Relaxed structures: Bi

Films of Bi with (10-11) faces were cut to different thicknesses. Each has the bulk's composition, and bare surfaces. The in-plane lattice was held at the bulk's, and all atoms relaxed.

The (10-11) surface of Bi (R-3m), 7.5 Å film, relaxed in PBE (Quantum ESPRESSO):
4
Lattice="4.8252 -0.0065 0 -2.178 4.0407 0 0 0 18.5371" pbc="T T F"
Bi 0.069 2.645 6.503
Bi 2.529 3.97 8.054
Bi 2.29 1.234 10.483
Bi -0.076 2.566 12.034

The (10-11) surface of Bi (R-3m), 11.3 Å film, relaxed in PBE (Quantum ESPRESSO):
6
Lattice="4.8252 -0.0065 0 -2.178 4.0407 0 0 0 22.3098" pbc="T T F"
Bi 0.059 2.639 6.438
Bi 2.522 3.967 7.992
Bi 2.265 1.221 10.381
Bi -0.098 2.555 11.929
Bi 2.293 3.843 14.317
Bi 2.108 1.136 15.872

The (10-11) surface of Bi (R-3m), 15.1 Å film, relaxed in PBE (Quantum ESPRESSO):
8
Lattice="4.8252 -0.0065 0 -2.178 4.0407 0 0 0 26.0824" pbc="T T F"
Bi 0.067 2.644 6.374
Bi 2.533 3.973 7.926
Bi 2.258 1.217 10.316
Bi -0.097 2.555 11.869
Bi 2.261 3.826 14.213
Bi 2.084 1.123 15.767
Bi -0.369 2.408 18.157
Bi 2.097 3.738 19.709

The (10-11) surface of Bi (R-3m), 18.9 Å film, relaxed in PBE (Quantum ESPRESSO):
10
Lattice="4.8252 -0.0065 0 -2.178 4.0407 0 0 0 29.8551" pbc="T T F"
Bi 0.021 2.618 6.329
Bi 2.483 3.946 7.88
Bi 2.234 1.204 10.262
Bi -0.127 2.539 11.816
Bi 2.26 3.825 14.15
Bi 2.079 1.121 15.706
Bi -0.36 2.413 18.039
Bi 2.105 3.742 19.593
Bi 1.855 1 21.975
Bi -0.507 2.334 23.527
